Computed properties of GeBiSbS4 (R3m)

GeBiSbS4 was modelled from GeBiSbTe4 (R3m; itself made from GeSb2Te4 by substitution) by replacing Te by S.

Method
rVV10: plane-wave DFT (our DFT code), gave the structure

Computing times, on virtual CPUs of a shared Intel Xeon (Granite Rapids) server
Method | k-points | One run
rVV10 (our DFT code) | 7×7×7 | 87 s on 1 CPU
r2SCAN (VASP) | 7×7×7 | not given
One run is the wall time to compute the 7-atom cell from scratch, at fixed geometry with those k-points, plus any analysis of its bands, orbitals and charges, which differs between methods.

Spin-orbit coupling is left out of the properties listed below, though the crystal holds Bi. The formation energy's elemental references include the S8 molecule. The geometry comes from the rVV10 functional, which tends to make lattice constants too large, by up to about 3%.

Structure
{"space_group": "R3m (No. 160, hexagonal axes)", "abc_angstrom": [3.972, 3.972, 38.16], "angles": [90, 90, 120], "sites": [["Ge", "3a", 0, 0, 0.5649], ["Sb", "3a", 0, 0, 0.4305], ["S", "3a", 0, 0, 0.8677], ["S", "3a", 0, 0, 0.1343], ["S", "3a", 0, 0, 0.7139], ["S", "3a", 0, 0, 0.2905], ["Bi", "3a", 0, 0, 0.9983]]}

Ge has 3 S at 2.57 Å; Bi has 6 S at 2.78 to 2.96 Å; Sb has 6 S at 2.70 to 2.98 Å.

Stability
At 0 K, rVV10 finds no imaginary vibration at the zone centre.

Properties
Band gap (eV): rVV10 gives 0.24
Formation energy (eV/atom): rVV10 gives −0.390
Volume per atom (Å³): rVV10 gives 24.83
Highest TO phonon at Γ (cm⁻¹): rVV10 gives 270

The rVV10 gap is so narrow that the bands may be crossed or inverted. Local-orbital LDA in the program CP2K disagrees on the volume per atom, giving 22.14 Å³.